Relaxed structures: MgRh4Al3

Biaxial strain was applied to MgRh4Al3 in the (001) plane. Positive strain is tensile. The atoms and the rest of the lattice relaxed, so that the only stress is the imposed one.

MgRh4Al3 (Cmmm), +0.5% biaxial strain in the (001) plane, relaxed in r2SCAN (VASP):
{"group": "Cmmm", "cell": {"a": 6.036, "b": 12.07, "c": 2.98}, "sites": [["Al", "2b", 0, 0.5, 0], ["Al", "4i", 0, 0.2475, 0], ["Mg", "2a", 0, 0, 0], ["Rh", "8q", 0.242, 0.3715, 0.5]]}

MgRh4Al3 (Cmmm), +0.5% biaxial strain in the (001) plane, relaxed in PBEsol (VASP):
{"group": "Cmmm", "cell": {"a": 6.028, "b": 12.05, "c": 2.973}, "sites": [["Al", "2b", 0, 0.5, 0], ["Al", "4i", 0, 0.2469, 0], ["Mg", "2a", 0, 0, 0], ["Rh", "8q", 0.2413, 0.3713, 0.5]]}

MgRh4Al3 (Cmmm), +1% biaxial strain in the (001) plane, relaxed in r2SCAN (VASP):
{"group": "Cmmm", "cell": {"a": 6.066, "b": 12.13, "c": 2.97}, "sites": [["Al", "2b", 0, 0.5, 0], ["Al", "4i", 0, 0.2473, 0], ["Mg", "2a", 0, 0, 0], ["Rh", "8q", 0.2416, 0.3714, 0.5]]}

MgRh4Al3 (Cmmm), +1% biaxial strain in the (001) plane, relaxed in PBEsol (VASP):
{"group": "Cmmm", "cell": {"a": 6.058, "b": 12.11, "c": 2.963}, "sites": [["Al", "2b", 0, 0.5, 0], ["Al", "4i", 0, 0.2467, 0], ["Mg", "2a", 0, 0, 0], ["Rh", "8q", 0.2409, 0.3712, 0.5]]}

MgRh4Al3 (Cmmm), +1.5% biaxial strain in the (001) plane, relaxed in r2SCAN (VASP):
{"group": "Cmmm", "cell": {"a": 6.096, "b": 12.19, "c": 2.961}, "sites": [["Al", "2b", 0, 0.5, 0], ["Al", "4i", 0, 0.2471, 0], ["Mg", "2a", 0, 0, 0], ["Rh", "8q", 0.2412, 0.3712, 0.5]]}

MgRh4Al3 (Cmmm), +1.5% biaxial strain in the (001) plane, relaxed in PBEsol (VASP):
{"group": "Cmmm", "cell": {"a": 6.088, "b": 12.17, "c": 2.954}, "sites": [["Al", "2b", 0, 0.5, 0], ["Al", "4i", 0, 0.2465, 0], ["Mg", "2a", 0, 0, 0], ["Rh", "8q", 0.2405, 0.371, 0.5]]}

MgRh4Al3 (Cmmm), +1.5% biaxial strain in the (001) plane, other dimensions held, relaxed in r2SCAN (VASP):
{"group": "Cmmm", "cell": {"a": 6.096, "b": 12.19, "c": 2.989}, "sites": [["Al", "2b", 0, 0.5, 0], ["Al", "4i", 0, 0.2472, 0], ["Mg", "2a", 0, 0, 0], ["Rh", "8q", 0.2412, 0.3712, 0.5]]}

MgRh4Al3 (Cmmm), +1.5% biaxial strain in the (001) plane, other dimensions held, relaxed in PBEsol (VASP):
{"group": "Cmmm", "cell": {"a": 6.088, "b": 12.17, "c": 2.983}, "sites": [["Al", "2b", 0, 0.5, 0], ["Al", "4i", 0, 0.2466, 0], ["Mg", "2a", 0, 0, 0], ["Rh", "8q", 0.2405, 0.371, 0.5]]}
